Orthorhombic Mg2Cu2Al from first principles

Mg2Cu2Al was derived from Mg2Pd2Al (Immm) by replacing Pd by Cu.

How was it computed?
We optimised the atoms and lattice with plane-wave r2SCAN, keeping the symmetry. For comparison we relaxed it with PBEsol.

Computing times, on virtual CPUs of a shared AMD EPYC server
Method | k-points | One run
r2SCAN | 11×11×11 | 68 s on 1 CPU
PBEsol | 11×11×11 | 59 s on 1 CPU
r2SCAN+SOC | 11×11×11 | 2.2 min on 4 CPUs
HSE06 | 9×9×9 | 52 s on 6 CPUs
One run is the wall time to compute the 5-atom cell from scratch, at fixed geometry with those k-points, plus any analysis of its bands, orbitals and charges, which differs between methods.

The plasma energy is the unscreened one, from the bands' slopes on the Fermi surface, which was sampled on a fine grid of its own, and not on the k-mesh. It is not the plasmon's energy, which is shifted by transitions between bands. Among metals that have been measured, Drude fits to optical data mostly come within 10% of such values for simple and noble metals. They are up to about 40% lower for transition metals and their compounds, and lower still for strongly correlated ones. The mean over directions is a root mean square. The resistivity is only the part that phonons cause in a perfect, ordered crystal, by the Boltzmann equation with harmonic phonons and no thermal expansion. In tests, half of 74 compounds measured 1.1 to 2 times r2SCAN's value, or 1.2 to 2.1 times PBEsol's, in part from their defects. A quarter measured more, carbides often several times as much, and a few about a third less than was computed. The mean over directions is the inverse of the mean conductivity, and is near a polycrystal's value.

What does the calculation predict?
Property | Method and value
Formation energy (eV/atom) | r2SCAN gives −0.152, PBEsol gives −0.147
Volume per atom (Å³) | r2SCAN gives 16.19, PBEsol gives 16.10
Resistivity from phonons at 300 K (mean over directions), in μΩ cm | r2SCAN gives 6.73, PBEsol gives 6.26
Drude plasma energy (mean over directions), in eV | r2SCAN gives 6.75, PBEsol gives 6.86

It has no band gap in r2SCAN. It has none in HSE06 either. The force field EAM disagrees on the volume per atom, giving 17.74 Å³.

What is known of its stability?
At 0 K, r2SCAN finds no imaginary vibration in a supercell of 320 atoms.

Where are the atoms?
The crystal is orthorhombic (Immm). Its primitive cell in extended XYZ format, in Å:
5
Lattice="-2.0445 2.5486 3.8846 2.0445 -2.5486 3.8846 2.0445 2.5486 -3.8846" pbc="T T T"
Mg 0 0 2.381
Mg 0 0 5.389
Al 2.045 0 0
Cu 0 1.326 0
Cu 0 3.772 0